Relaxed structures: Ba3Fe2O5Te

In Ba3Fe2O5Te, every Te atom was replaced by S or Se. Each began in the structure of Ba3Fe2O5Te, and the atoms and the lattice relaxed within its symmetry.

Ba3Fe2O5Te (P4/mmm), spin-polarized, relaxed in PBEsol (VASP):
{"group": "P4/mmm", "cell": {"a": 3.981, "c": 12.156}, "sites": [["Ba", "1a", 0, 0, 0], ["Ba", "2g", 0, 0, 0.322], ["Fe", "2h", 0.5, 0.5, 0.1576], ["O", "1c", 0.5, 0.5, 0], ["O", "4i", 0, 0.5, 0.1774], ["Te", "1d", 0.5, 0.5, 0.5]]}

Ba3Fe2O5Se (P4/mmm), held on the lattice of Ba3Fe2O5Te, spin-polarized, relaxed in PBEsol (VASP):
{"group": "P4/mmm", "cell": {"a": 3.981, "c": 12.156}, "sites": [["Ba", "1a", 0, 0, 0], ["Ba", "2g", 0, 0, 0.3351], ["Fe", "2h", 0.5, 0.5, 0.16], ["O", "1c", 0.5, 0.5, 0], ["O", "4i", 0, 0.5, 0.1815], ["Se", "1d", 0.5, 0.5, 0.5]]}
